Relaxed structures: Hf4ZnN2

One point defect at a time was put into Hf4ZnN2: N interstitial; H interstitial. The perfect cell has 28 atoms. Its lattice was held, and the atoms relaxed.

Hf4ZnN2 (P21/m), relaxed in r2SCAN+D3(BJ):
{"group": "P2_1/m", "cell": {"a": 3.291, "b": 11.376, "c": 5.74, "beta": 106.66}, "sites": [["Hf", "2a", 0, 0, 0], ["Hf", "2e", 0.4229, 0.75, 0.8461], ["Hf", "4f", 0.2623, 0.1071, 0.5241], ["N", "4f", 0.3673, 0.5612, 0.7344], ["Zn", "2e", 0.111, 0.75, 0.2222]]}

A neutral N interstitial in Hf4ZnN2 (P21/m), 28-atom cell, relaxed in r2SCAN:
29
Lattice="1.651 5.5214 0 -6.6039 0 0 3.3019 0 11.4174" pbc="T T T"
Hf -1.592 5.514 0.042
Hf -4.889 5.511 0.062
N 0.043 4.04 0.742
N -3.223 4.048 0.77
Hf -4.883 2.62 1.273
Hf -1.6 2.624 1.25
Zn -3.24 1.228 2.918
Zn 0.062 1.228 2.903
Hf -3.241 4.655 2.92
Hf 0.061 4.655 2.901
Hf -1.581 2.62 4.549
Hf 1.702 2.624 4.571
N -3.259 4.04 5.079
N 0.079 4.048 5.052
Hf -1.587 5.511 5.759
Hf 1.71 5.514 5.779
N -1.593 1.376 6.373
N 1.707 1.516 6.452
Hf -3.155 2.865 7.027
Hf -0.035 2.948 7.052
Hf -1.495 0.724 8.62
Hf 1.619 0.991 8.62
N -1.604 2.758 8.62
Zn 1.813 4.236 8.62
Zn -1.76 4.628 8.62
Hf -0.035 2.948 10.187
Hf 3.449 2.865 10.212
N 1.707 1.516 10.787
N -1.593 1.376 10.866

A neutral N interstitial in Hf4ZnN2 (P21/m), 28-atom cell, relaxed in PBEsol:
29
Lattice="1.6406 5.4839 0 -6.5626 0 0 3.2813 0 11.3706" pbc="T T T"
Hf -1.58 5.475 0.045
Hf -4.862 5.476 0.063
N 0.047 4.013 0.738
N -3.207 4.023 0.764
Hf -1.589 2.614 1.244
Hf -4.853 2.608 1.265
Zn -3.22 1.227 2.907
Zn 0.062 1.227 2.891
Hf -3.221 4.622 2.907
Hf 0.061 4.622 2.891
Hf -1.572 2.608 4.533
Hf 1.693 2.614 4.554
N 0.074 4.023 5.034
N -3.234 4.013 5.06
Hf -1.581 5.476 5.735
Hf 1.702 5.475 5.753
N -1.58 1.37 6.354
N 1.693 1.507 6.431
Hf -3.137 2.837 6.992
Hf -0.032 2.92 7.015
Hf -1.487 0.71 8.584
Hf 1.606 0.984 8.584
N -1.59 2.735 8.584
Zn 1.804 4.201 8.584
Zn -1.756 4.592 8.584
Hf 3.426 2.837 10.176
Hf -0.032 2.92 10.153
N 1.693 1.507 10.737
N -1.58 1.37 10.814

A neutral N interstitial in Hf4ZnN2 (P21/m), 28-atom cell, relaxed in r2SCAN+D3(BJ):
29
Lattice="1.6455 5.4995 0 -6.5822 0 0 3.2911 0 11.3758" pbc="T T T"
Hf -1.585 5.492 0.042
Hf -4.874 5.489 0.062
N 0.043 4.025 0.74
N -3.213 4.033 0.767
Hf -1.595 2.612 1.249
Hf -4.867 2.608 1.271
Zn -3.23 1.223 2.908
Zn 0.061 1.223 2.893
Hf -3.23 4.639 2.91
Hf 0.061 4.639 2.891
Hf -1.576 2.608 4.53
Hf 1.697 2.612 4.551
N 0.078 4.033 5.033
N -3.248 4.025 5.06
Hf -1.583 5.489 5.738
Hf 1.706 5.492 5.758
N -1.588 1.37 6.351
N 1.701 1.509 6.428
Hf -3.146 2.855 7.001
Hf -0.034 2.938 7.026
Hf -1.489 0.717 8.588
Hf 1.612 0.986 8.588
N -1.599 2.747 8.588
Zn 1.809 4.218 8.588
Zn -1.756 4.611 8.588
Hf -0.034 2.938 10.15
Hf 3.437 2.855 10.175
N 1.701 1.509 10.748
N -1.588 1.37 10.825

A neutral H interstitial in Hf4ZnN2 (P21/m), 28-atom cell, relaxed in r2SCAN:
29
Lattice="1.651 5.5214 0 -6.6039 0 0 3.3019 0 11.4174" pbc="T T T"
Hf -3.243 0.076 0.004
N -3.247 4.142 0.71
N 0.059 4.138 0.699
Hf -4.9 2.71 1.224
Hf -1.591 2.708 1.227
Zn -3.246 1.305 2.852
Zn 0.056 1.305 2.856
Hf -3.245 4.751 2.854
Hf 0.057 4.751 2.855
Hf -1.598 2.71 4.484
Hf 1.711 2.708 4.481
N -3.243 4.138 5.01
N 0.055 4.142 4.999
Hf -3.247 0.084 5.72
Hf 0.059 0.076 5.705
N -1.584 1.553 6.412
N 1.697 1.552 6.413
Hf -3.249 2.98 6.926
Hf 0.062 3.013 6.901
Hf -1.637 0.912 8.563
Hf 1.751 0.915 8.563
H 0.058 1.925 8.563
Zn -1.599 4.361 8.563
Zn 1.713 4.41 8.563
Hf 0.062 3.013 10.225
Hf 3.355 2.98 10.2
N -1.584 1.553 10.714
N 1.697 1.552 10.713
Hf -3.247 0.084 11.406

A neutral H interstitial in Hf4ZnN2 (P21/m), 28-atom cell, relaxed in PBEsol:
29
Lattice="1.6406 5.4839 0 -6.5626 0 0 3.2813 0 11.3706" pbc="T T T"
Hf -3.223 0.076 0.002
N -3.226 4.115 0.708
N 0.058 4.111 0.696
Hf -4.869 2.7 1.217
Hf -1.581 2.699 1.22
Zn -3.225 1.303 2.841
Zn 0.056 1.303 2.844
Hf -3.225 4.72 2.843
Hf 0.056 4.72 2.842
Hf -1.588 2.7 4.468
Hf 1.7 2.699 4.465
N -3.223 4.111 4.99
N 0.055 4.115 4.977
Hf -3.227 0.082 5.696
Hf 0.058 0.076 5.684
N -1.577 1.543 6.384
N 1.689 1.541 6.385
Hf -3.228 2.951 6.893
Hf 0.062 2.98 6.868
Hf -1.627 0.906 8.528
Hf 1.741 0.909 8.528
H 0.058 1.915 8.528
Zn -1.587 4.322 8.528
Zn 1.701 4.371 8.528
Hf 0.062 2.98 10.187
Hf 3.334 2.951 10.162
N -1.577 1.543 10.672
N 1.689 1.541 10.671
Hf -3.227 0.082 11.36

A neutral H interstitial in Hf4ZnN2 (P21/m), 28-atom cell, relaxed in r2SCAN+D3(BJ):
29
Lattice="1.6455 5.4995 0 -6.5822 0 0 3.2911 0 11.3758" pbc="T T T"
Hf -3.233 0.076 0.004
N -3.236 4.127 0.707
N 0.058 4.123 0.696
Hf -4.884 2.698 1.221
Hf -1.586 2.696 1.224
Zn -3.235 1.3 2.842
Zn 0.056 1.3 2.846
Hf -3.235 4.735 2.844
Hf 0.056 4.735 2.844
Hf -1.593 2.698 4.467
Hf 1.705 2.696 4.464
N -3.233 4.123 4.992
N 0.055 4.127 4.98
Hf -3.237 0.084 5.699
Hf 0.058 0.076 5.684
N -1.579 1.546 6.389
N 1.692 1.545 6.39
Hf -3.238 2.969 6.902
Hf 0.062 3.002 6.878
Hf -1.632 0.905 8.532
Hf 1.746 0.908 8.532
H 0.058 1.916 8.532
Zn -1.594 4.343 8.532
Zn 1.708 4.392 8.532
Hf 0.062 3.002 10.186
Hf 3.344 2.969 10.161
N -1.579 1.546 10.675
N 1.692 1.545 10.674
Hf -3.237 0.084 11.365
